Mg8Pt2Ni (C2/m)

The starting structure is a calculated one from the Alexandria database (agm003526867).

r2SCAN: meta-GGA DFT (VASP), gave the structure
PBEsol: plane-wave DFT (VASP), relaxed for itself
MACE-MPA-0: machine-learned potential, relaxed for itself

Computing times, on virtual CPUs of a shared Intel Xeon server
Method | k-points | One run
r2SCAN (VASP) | 7×7×5 | 5.3 min on 8 CPUs
PBEsol (VASP) | 7×7×5 | 91 s on 4 CPUs
MACE-MPA-0 | n/a | under 1 s on 1 CPU
One run is the wall time to compute the 11-atom cell from scratch, at fixed geometry with those k-points, plus any analysis of its bands, orbitals and charges, which differs between methods.

The properties listed below are for a state with no moment on Ni. The density of states is a broadened average over interpolated bands, and can be 20% or more from the value at the Fermi level itself.

Property | r2SCAN | PBEsol | MACE-MPA-0
Formation energy (eV/atom) | −0.437 | −0.394 | −0.429
Volume per atom (Å³) | 18.01 | 18.00 | 18.69
Bulk modulus (GPa) | n/a | n/a | 56
Density of states within 0.4 eV of E_F (states/eV per atom) | 0.37 | 0.39 | n/a

It has no band gap in r2SCAN. The force field EAM has no result, as its cell changes shape by over a third as it relaxes.

At 0 K, MACE-MPA-0 finds no imaginary vibration in a supercell of 22 atoms.

data_Mg8Pt2Ni
_symmetry_space_group_name_H-M 'C2/m'
_symmetry_Int_Tables_number 12
_cell_length_a 15.141
_cell_length_b 4.473
_cell_length_c 6.265
_cell_angle_alpha 90
_cell_angle_beta 111
_cell_angle_gamma 90
loop_
_atom_site_label
_atom_site_fract_x
_atom_site_fract_y
_atom_site_fract_z
Mg1 0.1031 0 0.4378
Mg2 0.8383 0 0.0618
Mg3 0.6934 0 0.2743
Mg4 0.4785 0 0.2221
Ni1 0 0 0
Pt1 0.3186 0 0.3127